Computed properties of Nb5C2N3 (C2/m)

This crystal was derived from Ti5C2N3 (C2/m; itself made from TiN by substitution) by replacing Ti by Nb.

VASP relaxed the cell in r2SCAN, with PBE PAW potentials (C, N, Nb_sv), a 520 eV cutoff, Gaussian smearing of 0.1 eV. A copy was also relaxed with PBEsol (VASP) and the machine-learned potential PET-OMat-S.

Computing times, on virtual CPUs of a shared server
Method | k-points | One run
r2SCAN (VASP) | 9×9×9 | not given
r2SCAN (GPAW) | 9×9×9 | 29 min on 8 CPUs
PBEsol (VASP) | 9×9×9 | not given
LAK (VASP) | 9×9×9 | not given
PET-OMat-S | n/a | under 1 s on 1 CPU
One run is the wall time to compute the 10-atom cell from scratch, at fixed geometry with those k-points, plus any analysis of its bands, orbitals and charges, which differs between methods.

The density of states is a broadened average over interpolated bands, and can be 20% or more from the value at the Fermi level itself. The formation energy's elemental references include diamond-cubic C.

The crystal is monoclinic (C2/m). Its primitive cell in POSCAR format:
Nb5C2N3
1.0
-2.2095 4.9967 -0.0018
2.2095 4.9967 -0.0018
0 -5.0008 -4.9666
C N Nb
2 3 5
Direct
0.2953 0.2953 0.6999
0.7047 0.7047 0.3001
0.5 0.5 0.5
0.894 0.894 0.0927
0.106 0.106 0.9073
0.8019 0.8019 0.6907
0.1981 0.1981 0.3093
0.5881 0.5881 0.8975
0 0 0.5
0.4119 0.4119 0.1025

Property | Method and value
Formation energy (eV/atom) | r2SCAN gives −1.010, PBEsol gives −1.008, PET-OMat-S gives −0.798
Volume per atom (Å³) | r2SCAN gives 10.97, PBEsol gives 10.72, PET-OMat-S gives 11.28
Bulk modulus (GPa) | PET-OMat-S gives 282
Density of states at E_F (states/eV per atom) | r2SCAN gives 0.41, PBEsol gives 0.42

It has no band gap in r2SCAN, and the states at the Fermi level are mainly Nb d.

At 0 K, PET-OMat-S finds it unstable, with imaginary vibration at the zone centre (down to 74i cm⁻¹).